Relaxed structures: Ba4SnGeBi4

Biaxial strain was applied to Ba4SnGeBi4 in the (010) plane. Positive strain is tensile. Indices refer to the conventional cell of the ordered crystal (Cm). The atoms and the rest of the lattice relaxed, so that the only stress is the imposed one.

Ba4SnGeBi4 (Cm), relaxed in PBEsol (VASP):
{"group": "Cm", "cell": {"a": 12.898, "b": 4.68, "c": 13.255, "beta": 112.87}, "sites": [["Ba", "2a", 0.0809, 0, 0.4053], ["Ba", "2a", 0.1882, 0.5, 0.1536], ["Ba", "2a", 0.3093, 0, 0.8511], ["Ba", "2a", 0.416, 0.5, 0.581], ["Bi", "2a", 0.0653, 0, 0.9173], ["Bi", "2a", 0.1736, 0.5, 0.6352], ["Bi", "2a", 0.3332, 0, 0.3594], ["Bi", "2a", 0.4344, 0.5, 0.0969], ["Ge", "2a", 0.4588, 0, 0.2292], ["Sn", "2a", 0.0403, 0.5, 0.7711]]}

Ba4SnGeBi4 (Cm), relaxed in optPBE-vdW (VASP):
{"group": "Cm", "cell": {"a": 13.233, "b": 4.77, "c": 13.506, "beta": 112.8}, "sites": [["Ba", "2a", 0.0814, 0, 0.4053], ["Ba", "2a", 0.1891, 0.5, 0.1546], ["Ba", "2a", 0.3088, 0, 0.8496], ["Ba", "2a", 0.4146, 0.5, 0.581], ["Bi", "2a", 0.0677, 0, 0.9172], ["Bi", "2a", 0.1743, 0.5, 0.6349], ["Bi", "2a", 0.3318, 0, 0.3599], ["Bi", "2a", 0.433, 0.5, 0.0969], ["Ge", "2a", 0.4589, 0, 0.2303], ["Sn", "2a", 0.0404, 0.5, 0.7703]]}

Ba4SnGeBi4 (Cm), -1.2% biaxial strain in the (010) plane, relaxed in r2SCAN (VASP):
{"group": "Cm", "cell": {"a": 13.04, "b": 4.765, "c": 13.278, "beta": 112.24}, "sites": [["Ba", "2a", 0.0804, 0, 0.4046], ["Ba", "2a", 0.1869, 0.5, 0.1537], ["Ba", "2a", 0.3108, 0, 0.8506], ["Ba", "2a", 0.4161, 0.5, 0.5823], ["Bi", "2a", 0.0668, 0, 0.9143], ["Bi", "2a", 0.1747, 0.5, 0.6351], ["Bi", "2a", 0.3315, 0, 0.3593], ["Bi", "2a", 0.4338, 0.5, 0.0996], ["Ge", "2a", 0.4566, 0, 0.2299], ["Sn", "2a", 0.0424, 0.5, 0.7705]]}

Ba4SnGeBi4 (Cm), -1.2% biaxial strain in the (010) plane, relaxed in PBEsol (VASP):
{"group": "Cm", "cell": {"a": 12.744, "b": 4.724, "c": 13.094, "beta": 112.87}, "sites": [["Ba", "2a", 0.0805, 0, 0.4052], ["Ba", "2a", 0.1871, 0.5, 0.1533], ["Ba", "2a", 0.3098, 0, 0.8517], ["Ba", "2a", 0.4176, 0.5, 0.5816], ["Bi", "2a", 0.065, 0, 0.9174], ["Bi", "2a", 0.1746, 0.5, 0.6347], ["Bi", "2a", 0.3325, 0, 0.3599], ["Bi", "2a", 0.4341, 0.5, 0.0963], ["Ge", "2a", 0.458, 0, 0.2281], ["Sn", "2a", 0.0408, 0.5, 0.7717]]}

Ba4SnGeBi4 (Cm), -1.2% biaxial strain in the (010) plane, relaxed in optPBE-vdW (VASP):
{"group": "Cm", "cell": {"a": 13.074, "b": 4.816, "c": 13.345, "beta": 112.8}, "sites": [["Ba", "2a", 0.0815, 0, 0.4052], ["Ba", "2a", 0.1881, 0.5, 0.1541], ["Ba", "2a", 0.3091, 0, 0.8504], ["Ba", "2a", 0.4159, 0.5, 0.5817], ["Bi", "2a", 0.0666, 0, 0.9174], ["Bi", "2a", 0.175, 0.5, 0.6344], ["Bi", "2a", 0.3316, 0, 0.3602], ["Bi", "2a", 0.4332, 0.5, 0.0964], ["Ge", "2a", 0.4586, 0, 0.2294], ["Sn", "2a", 0.0405, 0.5, 0.7709]]}

Ba4SnGeBi4 (Cm), +1.2% biaxial strain in the (010) plane, relaxed in r2SCAN (VASP):
{"group": "Cm", "cell": {"a": 13.357, "b": 4.683, "c": 13.6, "beta": 112.24}, "sites": [["Ba", "2a", 0.0804, 0, 0.4051], ["Ba", "2a", 0.189, 0.5, 0.1547], ["Ba", "2a", 0.31, 0, 0.8486], ["Ba", "2a", 0.4133, 0.5, 0.5809], ["Bi", "2a", 0.0687, 0, 0.9132], ["Bi", "2a", 0.1735, 0.5, 0.636], ["Bi", "2a", 0.3319, 0, 0.3587], ["Bi", "2a", 0.434, 0.5, 0.1018], ["Ge", "2a", 0.4576, 0, 0.2324], ["Sn", "2a", 0.0416, 0.5, 0.7685]]}

Ba4SnGeBi4 (Cm), +1.2% biaxial strain in the (010) plane, relaxed in PBEsol (VASP):
{"group": "Cm", "cell": {"a": 13.054, "b": 4.638, "c": 13.412, "beta": 112.87}, "sites": [["Ba", "2a", 0.0809, 0, 0.4052], ["Ba", "2a", 0.1896, 0.5, 0.1539], ["Ba", "2a", 0.3088, 0, 0.8506], ["Ba", "2a", 0.4147, 0.5, 0.5805], ["Bi", "2a", 0.0658, 0, 0.9171], ["Bi", "2a", 0.1725, 0.5, 0.6356], ["Bi", "2a", 0.3339, 0, 0.3591], ["Bi", "2a", 0.4348, 0.5, 0.0976], ["Ge", "2a", 0.4593, 0, 0.23], ["Sn", "2a", 0.0398, 0.5, 0.7704]]}

Ba4SnGeBi4 (Cm), +1.2% biaxial strain in the (010) plane, relaxed in optPBE-vdW (VASP):
{"group": "Cm", "cell": {"a": 13.392, "b": 4.721, "c": 13.669, "beta": 112.8}, "sites": [["Ba", "2a", 0.0813, 0, 0.4052], ["Ba", "2a", 0.1903, 0.5, 0.1545], ["Ba", "2a", 0.3087, 0, 0.8498], ["Ba", "2a", 0.4133, 0.5, 0.5803], ["Bi", "2a", 0.0686, 0, 0.917], ["Bi", "2a", 0.1739, 0.5, 0.6354], ["Bi", "2a", 0.3318, 0, 0.3595], ["Bi", "2a", 0.4331, 0.5, 0.0975], ["Ge", "2a", 0.4594, 0, 0.2311], ["Sn", "2a", 0.0396, 0.5, 0.7695]]}

Ba4SnGeBi4 (Cm), +2.4% biaxial strain in the (010) plane, relaxed in r2SCAN (VASP):
{"group": "Cm", "cell": {"a": 13.515, "b": 4.641, "c": 13.762, "beta": 112.24}, "sites": [["Ba", "2a", 0.08, 0, 0.4051], ["Ba", "2a", 0.1901, 0.5, 0.1549], ["Ba", "2a", 0.3099, 0, 0.8483], ["Ba", "2a", 0.4119, 0.5, 0.5802], ["Bi", "2a", 0.0699, 0, 0.9126], ["Bi", "2a", 0.1733, 0.5, 0.6366], ["Bi", "2a", 0.3319, 0, 0.3583], ["Bi", "2a", 0.4339, 0.5, 0.1028], ["Ge", "2a", 0.4582, 0, 0.2337], ["Sn", "2a", 0.0408, 0.5, 0.7675]]}

Ba4SnGeBi4 (Cm), +2.4% biaxial strain in the (010) plane, relaxed in PBEsol (VASP):
{"group": "Cm", "cell": {"a": 13.209, "b": 4.579, "c": 13.571, "beta": 112.87}, "sites": [["Ba", "2a", 0.0806, 0, 0.4047], ["Ba", "2a", 0.1901, 0.5, 0.1528], ["Ba", "2a", 0.3095, 0, 0.8524], ["Ba", "2a", 0.4133, 0.5, 0.5797], ["Bi", "2a", 0.0671, 0, 0.917], ["Bi", "2a", 0.1732, 0.5, 0.6369], ["Bi", "2a", 0.333, 0, 0.358], ["Bi", "2a", 0.4347, 0.5, 0.0982], ["Ge", "2a", 0.46, 0, 0.2313], ["Sn", "2a", 0.0384, 0.5, 0.769]]}

Ba4SnGeBi4 (Cm), +2.4% biaxial strain in the (010) plane, relaxed in optPBE-vdW (VASP):
{"group": "Cm", "cell": {"a": 13.551, "b": 4.668, "c": 13.831, "beta": 112.8}, "sites": [["Ba", "2a", 0.081, 0, 0.4048], ["Ba", "2a", 0.191, 0.5, 0.1539], ["Ba", "2a", 0.3092, 0, 0.851], ["Ba", "2a", 0.412, 0.5, 0.5794], ["Bi", "2a", 0.0699, 0, 0.9168], ["Bi", "2a", 0.1742, 0.5, 0.6364], ["Bi", "2a", 0.3311, 0, 0.3587], ["Bi", "2a", 0.433, 0.5, 0.0982], ["Ge", "2a", 0.4597, 0, 0.2322], ["Sn", "2a", 0.0388, 0.5, 0.7685]]}

Ba4SnGeBi4 (Cm), +2.4% biaxial strain in the (010) plane, other dimensions held, relaxed in r2SCAN (VASP):
{"group": "Cm", "cell": {"a": 13.515, "b": 4.723, "c": 13.762, "beta": 112.24}, "sites": [["Ba", "2a", 0.0801, 0, 0.4049], ["Ba", "2a", 0.1914, 0.5, 0.1564], ["Ba", "2a", 0.308, 0, 0.8463], ["Ba", "2a", 0.4123, 0.5, 0.5811], ["Bi", "2a", 0.0681, 0, 0.9111], ["Bi", "2a", 0.1721, 0.5, 0.6361], ["Bi", "2a", 0.3333, 0, 0.3587], ["Bi", "2a", 0.4353, 0.5, 0.104], ["Ge", "2a", 0.4589, 0, 0.2335], ["Sn", "2a", 0.0405, 0.5, 0.7677]]}

Ba4SnGeBi4 (Cm), +2.4% biaxial strain in the (010) plane, other dimensions held, relaxed in PBEsol (VASP):
{"group": "Cm", "cell": {"a": 13.209, "b": 4.68, "c": 13.571, "beta": 112.87}, "sites": [["Ba", "2a", 0.081, 0, 0.4049], ["Ba", "2a", 0.1917, 0.5, 0.1551], ["Ba", "2a", 0.3069, 0, 0.8489], ["Ba", "2a", 0.4138, 0.5, 0.5807], ["Bi", "2a", 0.0647, 0, 0.9154], ["Bi", "2a", 0.1707, 0.5, 0.636], ["Bi", "2a", 0.3355, 0, 0.3589], ["Bi", "2a", 0.4365, 0.5, 0.0993], ["Ge", "2a", 0.461, 0, 0.2309], ["Sn", "2a", 0.0384, 0.5, 0.7699]]}

Ba4SnGeBi4 (Cm), +2.4% biaxial strain in the (010) plane, other dimensions held, relaxed in optPBE-vdW (VASP):
{"group": "Cm", "cell": {"a": 13.551, "b": 4.768, "c": 13.831, "beta": 112.8}, "sites": [["Ba", "2a", 0.081, 0, 0.4046], ["Ba", "2a", 0.1923, 0.5, 0.1556], ["Ba", "2a", 0.3071, 0, 0.8484], ["Ba", "2a", 0.4125, 0.5, 0.5806], ["Bi", "2a", 0.0679, 0, 0.9154], ["Bi", "2a", 0.1727, 0.5, 0.6358], ["Bi", "2a", 0.3329, 0, 0.3594], ["Bi", "2a", 0.4345, 0.5, 0.0993], ["Ge", "2a", 0.4604, 0, 0.232], ["Sn", "2a", 0.0386, 0.5, 0.769]]}
